Cr4TiVC4 (C2/m)

This crystal was derived from Cr4HfVC4 (C2/m; itself made from Ta2VC2 by substitution) by replacing Hf by Ti.

Method
We optimised the atoms and lattice with plane-wave PBE, keeping the symmetry. For comparison we relaxed it with the machine-learned potential PET-OMat-S.

Computing times, on virtual CPUs of a shared Intel Xeon (Granite Rapids) server
Method | k-points | One run
PBE | 10×6×10 | 78 s on 2 CPUs
r2SCAN | 10×6×10 | 3.6 min on 1 CPU
PET-OMat-S | n/a | under 1 s on 1 CPU
One run is the wall time to compute the 10-atom cell from scratch, at fixed geometry with those k-points, plus any analysis of its bands, orbitals and charges, which differs between methods.

The density of states is a broadened average over interpolated bands, and can be 20% or more from the value at the Fermi level itself. The properties listed below are for a state with no moment on Cr. The formation energy's elemental references include diamond-cubic C.

Structure
data_Cr4TiVC4
_symmetry_space_group_name_H-M 'C2/m'
_symmetry_Int_Tables_number 12
_cell_length_a 13.616
_cell_length_b 2.887
_cell_length_c 5.002
_cell_angle_alpha 90
_cell_angle_beta 97.04
_cell_angle_gamma 90
loop_
_atom_site_label
_atom_site_fract_x
_atom_site_fract_y
_atom_site_fract_z
C1 0.5952 0 0.1951
C2 0.0972 0 0.7023
V1 0 0 0
Cr1 0.3285 0 0.107
Cr2 0.1704 0 0.3875
Ti1 0 0.5 0.5

Stability
At 0 K, PET-OMat-S finds no imaginary vibration in a supercell of 40 atoms.

Properties
Method | Formation energy (eV/atom) | Volume per atom (Å³) | Bulk modulus (GPa) | Density of states at E_F (states/eV per atom)
PBE | −0.315 | 9.76 | n/a | 0.90
PET-OMat-S | −0.304 | 9.83 | 204 | n/a

It has no band gap in PBE, and the states at the Fermi level are mainly Cr d.